Relaxed structures: SnClI

One point defect at a time was put into SnClI: Sn-on-Cl antisite; Sn vacancy. The perfect cell has 24 atoms. Its lattice was held, and the atoms relaxed.

A neutral Sn-on-Cl antisite in SnClI (Pnma), 24-atom cell, spin-polarized, relaxed in r2SCAN+rVV10 (VASP):
24
Lattice="0 -8.7741 0 8.5245 -4.387 0 0 4.387 10.1487" pbc="T T T"
Cl 3.035 -5.672 0.614
Cl 3.046 -9.751 0.654
Sn 5.568 -10.089 1.404
I 0.023 -3.048 1.536
Sn 5.502 -5.573 1.555
I 0.071 -7.629 1.78
Sn 1.376 -1.158 3.247
I 4.341 -3.256 3.367
I 4.312 -7.61 3.481
Sn 1.391 -5.482 3.614
Cl 7.271 -9.748 4.398
Cl 7.34 -5.438 4.499
Cl 1.202 -3.225 5.488
Sn 1.38 1.665 6.092
Sn 7.219 -7.835 6.225
Sn 7.084 -3.76 6.564
I 4.19 -5.486 6.863
I 4.13 -1.07 6.862
I 0.001 3.366 8.182
I 8.408 -5.578 8.483
Sn 2.711 0.882 8.629
Sn 3.043 -3.28 8.802
Cl 5.528 -3.262 9.607
Cl 5.529 1.1 9.762

A neutral Sn-on-Cl antisite in SnClI (Pnma), 24-atom cell, spin-polarized, relaxed in rev-vdW-DF2 (VASP):
24
Lattice="0 -8.7706 0 8.4387 -4.3853 0 0 4.3853 10.0839" pbc="T T T"
Cl 3 -9.743 0.629
Cl 2.983 -5.703 0.631
Sn 5.585 -9.991 1.443
Sn 5.571 -5.521 1.483
I 0.023 -3.086 1.522
I 0.046 -7.654 1.719
I 4.28 -3.243 3.341
Sn 1.43 -1.178 3.279
I 4.328 -7.646 3.438
Sn 1.419 -5.521 3.579
Cl 7.189 -9.825 4.379
Cl 7.247 -5.412 4.453
Cl 1.2 -3.234 5.436
Sn 1.431 1.599 6.086
Sn 7.058 -7.797 6.179
Sn 6.942 -3.663 6.533
I 4.159 -5.479 6.797
I 4.054 -1.042 6.794
I 8.425 -0.996 8.145
I 8.296 -5.589 8.427
Sn 2.921 -3.275 8.701
Sn 2.656 0.888 8.756
Cl 5.49 -3.244 9.526
Cl 5.464 1.071 9.656

A neutral Sn vacancy in SnClI (Pnma), 24-atom cell, relaxed in r2SCAN+rVV10 (VASP):
23
Lattice="0 -8.7741 0 8.5245 -4.387 0 0 4.387 10.1487" pbc="T T T"
Cl 3.095 -9.868 0.343
Cl 3.066 -5.416 0.536
Sn 5.507 -5.261 1.459
I 0.232 -7.805 1.794
I 0.229 -3.029 1.792
Sn 6.214 -9.745 2.177
I 4.386 -7.699 3.213
I 4.358 -3.087 3.206
Sn 0.55 -1.04 3.775
Cl 7.41 -9.851 4.54
Cl 6.823 -5.388 4.547
Cl 1.235 -2.785 5.319
Cl 1.29 0.65 5.317
Sn 6.828 -8.121 6.444
I 4.056 -5.441 6.729
I 4.328 -1.059 6.738
Sn 6.867 -3.531 7.165
I 8.516 -1.098 8.17
I 8.477 -5.455 8.63
Sn 2.983 -3.555 8.819
Sn 3.085 1.014 8.771
Cl 5.55 -3.266 9.536
Cl 5.561 1.087 9.544

A neutral Sn vacancy in SnClI (Pnma), 24-atom cell, relaxed in rev-vdW-DF2 (VASP):
23
Lattice="0 -8.7706 0 8.4387 -4.3853 0 0 4.3853 10.0839" pbc="T T T"
Cl 3.077 -9.862 0.381
Cl 3.001 -5.439 0.537
Sn 5.496 -5.307 1.447
I 0.21 -7.777 1.738
I 0.207 -3.068 1.738
Sn 6.112 -9.775 2.122
I 4.315 -7.695 3.229
I 4.281 -3.122 3.212
Sn 0.606 -1.045 3.73
Cl 7.348 -9.865 4.515
Cl 6.757 -5.399 4.512
Cl 1.221 -2.826 5.329
Cl 1.268 0.677 5.328
Sn 6.795 -8.049 6.411
I 4.017 -5.428 6.665
I 4.276 -1.09 6.696
Sn 6.78 -3.479 7.032
I 0.033 3.294 8.142
I 8.396 -5.457 8.581
Sn 3.013 1.042 8.717
Sn 2.916 -3.482 8.774
Cl 5.525 -3.255 9.497
Cl 5.542 1.082 9.472
